Relaxed structures: K3CrF7

A uniaxial stress strained K3CrF7 along [100]. Positive strain is tensile. Indices refer to the conventional cell of the ordered crystal (P4/mbm). The atoms and the rest of the lattice relaxed, so that the only stress is the imposed one.

K3CrF7 (P4/mbm), -1.5% uniaxial strain along [100], spin-polarized, relaxed in PBE (GPAW):
{"group": "Pbam", "cell": {"a": 7.913, "b": 8.121, "c": 5.642}, "sites": [["Cr", "2c", 0, 0.5, 0], ["F", "2b", 0, 0, 0.5], ["F", "4g", 0.1722, 0.6593, 0], ["F", "8i", 0.1109, 0.3866, 0.2327], ["K", "2a", 0, 0, 0], ["K", "4h", 0.1974, 0.689, 0.5]]}

K3CrF7 (P4/mbm), +3% uniaxial strain along [100], spin-polarized, relaxed in PBE (GPAW):
{"group": "Pbam", "cell": {"a": 7.968, "b": 8.274, "c": 5.602}, "sites": [["Cr", "2c", 0, 0.5, 0], ["F", "2b", 0, 0, 0.5], ["F", "4g", 0.1877, 0.3619, 0], ["F", "8i", 0.097, 0.6229, 0.2334], ["K", "2a", 0, 0, 0], ["K", "4h", 0.2084, 0.318, 0.5]]}
